Relaxed structures: ZrMoS4

In ZrMoS4, every S atom was replaced by Se or Te. Each began in the structure of ZrMoS4, and the atoms and the lattice relaxed within its symmetry.

ZrMoS4 (Pmmn), relaxed in r2SCAN+rVV10 (our DFT code):
{"group": "Pmmn", "origin": 2, "cell": {"a": 3.343, "b": 12.17, "c": 5.917}, "sites": [["Mo", "2a", 0.25, 0.25, 0.5853], ["S", "4e", 0.25, 0.1197, 0.901], ["S", "4e", 0.25, 0.6252, 0.565], ["Zr", "2b", 0.25, 0.75, 0.9246]]}

ZrMoS4 (Pmmn), relaxed in BEEF-vdW (VASP):
{"group": "Pmmn", "origin": 2, "cell": {"a": 3.361, "b": 13.015, "c": 5.941}, "sites": [["Mo", "2a", 0.25, 0.25, 0.5845], ["S", "4e", 0.25, 0.1273, 0.9015], ["S", "4e", 0.25, 0.6323, 0.5655], ["Zr", "2b", 0.25, 0.75, 0.9248]]}

ZrMoSe4 (Pmmn), relaxed in rVV10 (our DFT code):
{"group": "Pmmn", "origin": 2, "cell": {"a": 3.526, "b": 12.877, "c": 6.177}, "sites": [["Mo", "2a", 0.25, 0.25, 0.5868], ["Se", "4e", 0.25, 0.1143, 0.9029], ["Se", "4e", 0.25, 0.6226, 0.5707], ["Zr", "2b", 0.25, 0.75, 0.9334]]}

ZrMoSe4 (Pmmn), relaxed in BEEF-vdW (VASP):
{"group": "Pmmn", "origin": 2, "cell": {"a": 3.502, "b": 13.719, "c": 6.134}, "sites": [["Mo", "2a", 0.25, 0.25, 0.5857], ["Se", "4e", 0.25, 0.1227, 0.9019], ["Se", "4e", 0.25, 0.6308, 0.5715], ["Zr", "2b", 0.25, 0.75, 0.935]]}

ZrMoTe4 (Pmmn), relaxed in rVV10 (our DFT code):
{"group": "Pmmn", "origin": 2, "cell": {"a": 3.762, "b": 14.009, "c": 6.543}, "sites": [["Mo", "2a", 0.25, 0.25, 0.5909], ["Te", "4e", 0.25, 0.1119, 0.9035], ["Te", "4e", 0.25, 0.6236, 0.5728], ["Zr", "2b", 0.25, 0.75, 0.9382]]}

ZrMoTe4 (Pmmn), relaxed in BEEF-vdW (VASP):
{"group": "Pmmn", "origin": 2, "cell": {"a": 3.737, "b": 14.363, "c": 6.495}, "sites": [["Mo", "2a", 0.25, 0.25, 0.5922], ["Te", "4e", 0.25, 0.1153, 0.9046], ["Te", "4e", 0.25, 0.6273, 0.5712], ["Zr", "2b", 0.25, 0.75, 0.938]]}

ZrMoSe4 (Pmmn), held on the lattice of ZrMoS4, relaxed in r2SCAN+rVV10 (our DFT code):
{"group": "Pmmn", "origin": 2, "cell": {"a": 3.343, "b": 12.17, "c": 5.916}, "sites": [["Mo", "2a", 0.25, 0.25, 0.5878], ["Se", "4e", 0.25, 0.1067, 0.9003], ["Se", "4e", 0.25, 0.6167, 0.5742], ["Zr", "2b", 0.25, 0.75, 0.9368]]}

ZrMoSe4 (Pmmn), held on the lattice of ZrMoS4, relaxed in rVV10 (our DFT code):
{"group": "Pmmn", "origin": 2, "cell": {"a": 3.386, "b": 12.109, "c": 5.978}, "sites": [["Mo", "2a", 0.25, 0.25, 0.5845], ["Se", "4e", 0.25, 0.1048, 0.8995], ["Se", "4e", 0.25, 0.6138, 0.575], ["Zr", "2b", 0.25, 0.75, 0.9357]]}

ZrMoSe4 (Pmmn), held on the lattice of ZrMoS4, relaxed in BEEF-vdW (VASP):
{"group": "Pmmn", "origin": 2, "cell": {"a": 3.361, "b": 13.016, "c": 5.941}, "sites": [["Mo", "2a", 0.25, 0.25, 0.5864], ["Se", "4e", 0.25, 0.1125, 0.9024], ["Se", "4e", 0.25, 0.6223, 0.5744], ["Zr", "2b", 0.25, 0.75, 0.9363]]}
